Relaxed structures: Zr3CN2

Films of Zr3CN2 were cut with (001) or (010) faces. Each has the bulk's composition, and bare surfaces. Indices refer to the conventional cell of the ordered crystal (Immm). On the cubic axes of the simpler crystal in which C and N aren't told apart, (001) is of the type {110} and (010) is of the type {100}. The in-plane lattice was held at the bulk's, and all atoms relaxed.

The (001) surface of Zr3CN2 (Immm), 9.9 Å film, relaxed in PBE (Quantum ESPRESSO):
12
Lattice="4.6304 0 0 0 3.2819 0 0 0 21.1866" pbc="T T F"
N 0 0 6.61
Zr 2.315 0 6.597
Zr 0 1.641 8.054
C 2.315 1.641 8.08
N 0 0 9.779
Zr 2.315 0 9.754
Zr 0 1.641 11.433
N 2.315 1.641 11.407
C 0 0 13.106
Zr 2.315 0 13.133
Zr 0 1.641 14.589
N 2.315 1.641 14.576
